Relaxed structures: Cu4OCl2

Hydrostatic pressure was applied to Cu4OCl2. The atoms and the lattice relaxed at each pressure.

Cu4OCl2 (I4/mmm), unstable to distortion according to a learned potential, relaxed in PBEsol (VASP):
{"group": "I4/mmm", "cell": {"a": 3.711, "c": 14.593}, "sites": [["Cl", "4e", 0, 0, 0.3258], ["Cu", "4c", 0, 0.5, 0], ["Cu", "4e", 0, 0, 0.1655], ["O", "2a", 0, 0, 0]]}

Cu4OCl2 (I4/mmm), at 3 GPa, relaxed in PBEsol (VASP):
{"group": "I4/mmm", "cell": {"a": 3.743, "c": 13.758}, "sites": [["Cl", "4e", 0, 0, 0.3269], ["Cu", "4c", 0, 0.5, 0], ["Cu", "4e", 0, 0, 0.1613], ["O", "2a", 0, 0, 0]]}

Cu4OCl2 (I4/mmm), at 6 GPa, relaxed in PBEsol (VASP):
{"group": "I4/mmm", "cell": {"a": 3.728, "c": 13.489}, "sites": [["Cl", "4e", 0, 0, 0.328], ["Cu", "4c", 0, 0.5, 0], ["Cu", "4e", 0, 0, 0.161], ["O", "2a", 0, 0, 0]]}

Cu4OCl2 (I4/mmm), at 9 GPa, relaxed in PBEsol (VASP):
{"group": "I4/mmm", "cell": {"a": 3.708, "c": 13.308}, "sites": [["Cl", "4e", 0, 0, 0.3289], ["Cu", "4c", 0, 0.5, 0], ["Cu", "4e", 0, 0, 0.1611], ["O", "2a", 0, 0, 0]]}
